Relaxed structures: Sr3MnBi2O9

In Sr3MnBi2O9, every Mn atom was replaced by Fe, Co, Ni or Zn. Each began in the structure of Sr3MnBi2O9, and the atoms and the lattice relaxed within its symmetry.

Sr3FeBi2O9 (P-3m1), spin-polarized, unstable to distortion according to a learned potential, relaxed in PBEsol:
{"group": "P-3m1", "cell": {"a": 5.824, "c": 7.205}, "sites": [["Bi", "2d", "1/3", "2/3", 0.8189], ["Fe", "1b", 0, 0, 0.5], ["O", "3e", 0, 0.5, 0], ["O", "6i", 0.1538, 0.3076, 0.6497], ["Sr", "1a", 0, 0, 0], ["Sr", "2d", "1/3", "2/3", 0.3441]]}

Sr3FeBi2O9 (P-3m1), spin-polarized, unstable to distortion according to a learned potential, relaxed in HSE06:
{"group": "P-3m1", "cell": {"a": 5.828, "c": 7.196}, "sites": [["Bi", "2d", "1/3", "2/3", 0.8216], ["Fe", "1b", 0, 0, 0.5], ["O", "3e", 0, 0.5, 0], ["O", "6i", 0.162, 0.324, 0.6595], ["Sr", "1a", 0, 0, 0], ["Sr", "2d", "1/3", "2/3", 0.3465]]}

Sr3CoBi2O9 (P-3m1), spin-polarized, unstable to distortion according to a learned potential, relaxed in PBEsol:
{"group": "P-3m1", "cell": {"a": 5.775, "c": 7.134}, "sites": [["Bi", "2d", "1/3", "2/3", 0.8163], ["Co", "1b", 0, 0, 0.5], ["O", "3e", 0, 0.5, 0], ["O", "6i", 0.1546, 0.3092, 0.6532], ["Sr", "1a", 0, 0, 0], ["Sr", "2d", "1/3", "2/3", 0.3435]]}

Sr3CoBi2O9 (P-3m1), spin-polarized, unstable to distortion according to a learned potential, relaxed in HSE06 (doubtful):
{"group": "P-3m1", "cell": {"a": 5.802, "c": 7.163}, "sites": [["Bi", "2d", "1/3", "2/3", 0.8236], ["Co", "1b", 0, 0, 0.5], ["O", "3e", 0, 0.5, 0], ["O", "6i", 0.1659, 0.3317, 0.668], ["Sr", "1a", 0, 0, 0], ["Sr", "2d", "1/3", "2/3", 0.3527]]}

Sr3NiBi2O9 (P-3m1), unstable to distortion according to a learned potential, relaxed in HSE06:
{"group": "P-3m1", "cell": {"a": 5.753, "c": 7.131}, "sites": [["Bi", "2d", "1/3", "2/3", 0.8182], ["Ni", "1b", 0, 0, 0.5], ["O", "3e", 0, 0.5, 0], ["O", "6i", 0.1572, 0.3145, 0.6545], ["Sr", "1a", 0, 0, 0], ["Sr", "2d", "1/3", "2/3", 0.3485]]}

Sr3ZnBi2O9 (P-3m1), unstable to distortion according to a learned potential, relaxed in PBEsol:
{"group": "P-3m1", "cell": {"a": 5.808, "c": 7.175}, "sites": [["Bi", "2d", "1/3", "2/3", 0.8217], ["O", "3e", 0, 0.5, 0], ["O", "6i", 0.1639, 0.3277, 0.6637], ["Sr", "1a", 0, 0, 0], ["Sr", "2d", "1/3", "2/3", 0.3517], ["Zn", "1b", 0, 0, 0.5]]}

Sr3ZnBi2O9 (P-3m1), unstable to distortion according to a learned potential, relaxed in HSE06:
{"group": "P-3m1", "cell": {"a": 5.808, "c": 7.16}, "sites": [["Bi", "2d", "1/3", "2/3", 0.824], ["O", "3e", 0, 0.5, 0], ["O", "6i", 0.1663, 0.3326, 0.6681], ["Sr", "1a", 0, 0, 0], ["Sr", "2d", "1/3", "2/3", 0.353], ["Zn", "1b", 0, 0, 0.5]]}
